Relaxed structures: Sr2SiF8

Films of Sr2SiF8 with (001) faces were cut to different thicknesses. Each has the bulk's composition, and bare surfaces. Indices refer to the conventional cell of the ordered crystal (C2/m). The in-plane lattice was held at the bulk's, and all atoms relaxed.

The (001) surface of Sr2SiF8 (C2/m), 4.4 Å film, relaxed in HSE06:
11
Lattice="6.1076 0.0051 0 -1.6206 5.8886 0 0 0 16.0773" pbc="T T F"
F 5.458 0.5 6.549
F 1.449 3.552 6.723
Sr -0.302 4.885 7.339
F 3.245 0.686 7.531
F 4.689 2.583 7.531
Si 4.859 0.955 8.039
F 0.366 1.219 8.546
F 3.409 5.216 8.546
Sr 2.292 2.91 8.738
F 0.541 4.243 9.354
F 4.261 1.411 9.528

The (001) surface of Sr2SiF8 (C2/m), 4.4 Å film, relaxed in PBEsol:
11
Lattice="6.0691 0.0002 0 -1.6151 5.8502 0 0 0 16.0773" pbc="T T F"
F 5.429 0.488 6.541
F 1.434 3.529 6.728
Sr -0.306 4.853 7.353
F 3.203 0.677 7.526
F 4.653 2.583 7.526
Si 4.828 0.945 8.039
F 0.384 1.213 8.551
F 3.387 5.157 8.551
Sr 2.277 2.887 8.724
F 0.537 4.212 9.35
F 4.227 1.402 9.536

The (001) surface of Sr2SiF8 (C2/m), 4.4 Å film, relaxed in r2SCAN:
11
Lattice="6.0713 -0.0111 0 -1.6266 5.8493 0 0 0 16.0773" pbc="T T F"
F 5.413 0.49 6.539
F 1.452 3.505 6.732
Sr -0.315 4.851 7.311
F 3.208 0.67 7.54
F 4.652 2.568 7.54
Si 4.828 0.936 8.039
F 0.377 1.212 8.537
F 3.377 5.153 8.537
Sr 2.273 2.881 8.767
F 0.505 4.226 9.345
F 4.243 1.381 9.538

The (001) surface of Sr2SiF8 (C2/m), 8.7 Å film, relaxed in HSE06:
22
Lattice="6.1076 0.0051 0 -1.6206 5.8886 0 0 0 20.4336" pbc="T T F"
Sr 0.088 4.588 6.746
F 5.906 0.159 6.851
F 3.551 0.412 6.97
F 5.035 2.361 6.97
F 1.831 3.26 7.164
Si 4.849 0.964 7.898
F 0.087 1.418 8.894
F 3.811 1.753 8.927
F 3.143 5.433 8.894
F -0.001 4.656 8.994
Sr 1.91 3.201 9.506
Sr -1.168 5.544 10.928
F 0.743 4.089 11.44
F 4.659 1.108 11.507
F 2.276 1.438 11.54
F 3.706 3.317 11.54
Si 3.622 1.898 12.536
F -1.09 5.484 13.27
F 3.435 0.5 13.464
F 4.919 2.449 13.464
F 2.564 2.703 13.583
Sr 0.654 4.157 13.687

The (001) surface of Sr2SiF8 (C2/m), 8.7 Å film, relaxed in PBEsol:
22
Lattice="6.0691 0.0002 0 -1.6151 5.8502 0 0 0 20.4336" pbc="T T F"
Sr 0.101 4.543 6.765
F 5.885 0.14 6.861
F 3.519 0.394 6.982
F 5.011 2.354 6.982
F 1.834 3.224 7.195
Si 4.824 0.948 7.916
F 0.111 1.408 8.919
F 3.127 5.369 8.919
F 3.784 1.74 8.953
F 0.004 4.618 8.999
Sr 1.897 3.177 9.522
Sr -1.166 5.509 10.912
F 0.727 4.067 11.435
F 4.631 1.095 11.481
F 2.235 1.427 11.514
F 3.673 3.316 11.514
Si 3.59 1.887 12.518
F -1.104 5.461 13.239
F 3.404 0.482 13.451
F 4.896 2.441 13.451
F 2.529 2.695 13.572
Sr 0.629 4.142 13.668

The (001) surface of Sr2SiF8 (C2/m), 8.7 Å film, relaxed in r2SCAN:
22
Lattice="6.0713 -0.0111 0 -1.6266 5.8493 0 0 0 20.4336" pbc="T T F"
Sr 0.086 4.546 6.737
F 5.875 0.138 6.873
F 3.519 0.394 6.996
F 5.001 2.341 6.996
F 1.837 3.212 7.163
Si 4.82 0.942 7.924
F 0.099 1.411 8.918
F 3.111 5.367 8.918
F 3.787 1.728 8.96
F -0.012 4.62 8.987
Sr 1.891 3.171 9.516
Sr -1.177 5.507 10.917
F 0.727 4.058 11.446
F 4.626 1.09 11.474
F 2.242 1.418 11.516
F 3.675 3.3 11.516
Si 3.592 1.876 12.51
F -1.123 5.466 13.27
F 3.411 0.476 13.438
F 4.893 2.423 13.438
F 2.537 2.679 13.561
Sr 0.628 4.133 13.697

The (001) surface of Sr2SiF8 (C2/m), 13.1 Å film, relaxed in HSE06:
33
Lattice="6.1076 0.0051 0 -1.6206 5.8886 0 0 0 24.7898" pbc="T T F"
Sr 0.095 4.582 6.714
F 5.914 0.152 6.837
F 3.559 0.405 6.933
F 5.044 2.356 6.933
F 1.831 3.261 7.163
Si 4.847 0.965 7.872
F 0.079 1.423 8.874
F 3.799 1.763 8.881
F 3.136 5.439 8.874
F 0.006 4.65 8.968
Sr 1.884 3.221 9.509
Sr -1.128 5.513 10.886
F 4.688 1.086 11.443
F 2.315 1.385 11.394
F 3.768 3.294 11.394
F 0.721 4.106 11.518
Si 3.611 1.906 12.395
F 2.534 2.726 13.347
F -1.227 5.589 13.272
F 3.454 0.518 13.396
F 4.907 2.427 13.396
Sr 0.621 4.182 13.904
Sr 5.338 0.591 15.28
F -0.513 5.045 15.822
F 3.423 2.049 15.909
F 1.035 2.384 15.916
F 2.465 4.261 15.916
Si 2.375 2.847 16.918
F 5.391 0.551 17.626
F 2.178 1.456 17.857
F 3.663 3.407 17.857
F 1.307 3.659 17.953
Sr -0.602 5.113 18.076

The (001) surface of Sr2SiF8 (C2/m), 13.1 Å film, relaxed in PBEsol:
33
Lattice="6.0691 0.0002 0 -1.6151 5.8502 0 0 0 24.7898" pbc="T T F"
Sr 0.109 4.538 6.749
F 5.894 0.134 6.867
F 3.527 0.387 6.965
F 5.02 2.347 6.965
F 1.834 3.224 7.209
Si 4.824 0.948 7.91
F 0.104 1.412 8.919
F 3.772 1.749 8.926
F 3.121 5.375 8.919
F 0.01 4.613 8.987
Sr 1.87 3.197 9.541
Sr -1.121 5.474 10.89
F 4.667 1.068 11.436
F 2.281 1.368 11.389
F 3.743 3.287 11.389
F 0.712 4.079 11.527
Si 3.587 1.89 12.395
F -1.223 5.552 13.263
F 3.43 0.493 13.401
F 4.892 2.413 13.401
F 2.506 2.712 13.354
Sr 0.61 4.156 13.899
Sr 5.303 0.584 15.249
F -0.521 5.017 15.802
F 3.401 2.031 15.863
F 1 2.368 15.871
F 2.437 4.256 15.871
Si 2.35 2.832 16.88
F 5.339 0.556 17.581
F 2.153 1.433 17.824
F 3.646 3.394 17.824
F 1.279 3.647 17.923
Sr -0.62 5.093 18.041

The (001) surface of Sr2SiF8 (C2/m), 13.1 Å film, relaxed in r2SCAN:
33
Lattice="6.0713 -0.0111 0 -1.6266 5.8493 0 0 0 24.7898" pbc="T T F"
Sr 0.097 4.537 6.711
F 5.887 0.129 6.872
F 3.53 0.385 6.972
F 5.014 2.333 6.972
F 1.841 3.21 7.169
Si 4.822 0.94 7.91
F 0.096 1.413 8.91
F 3.778 1.734 8.928
F 3.108 5.37 8.91
F -0.003 4.614 8.965
Sr 1.869 3.188 9.528
Sr -1.136 5.476 10.883
F 4.659 1.064 11.437
F 2.285 1.362 11.395
F 3.74 3.273 11.395
F 0.714 4.068 11.521
Si 3.584 1.882 12.395
F -1.243 5.557 13.269
F 3.429 0.491 13.395
F 4.884 2.402 13.395
F 2.51 2.7 13.353
Sr 0.607 4.149 13.907
Sr 5.3 0.576 15.262
F -0.526 5.011 15.825
F 3.39 2.03 15.862
F 1.002 2.362 15.879
F 2.435 4.244 15.879
Si 2.347 2.825 16.879
F 5.328 0.555 17.62
F 2.155 1.432 17.818
F 3.638 3.38 17.818
F 1.282 3.635 17.918
Sr -0.627 5.088 18.079
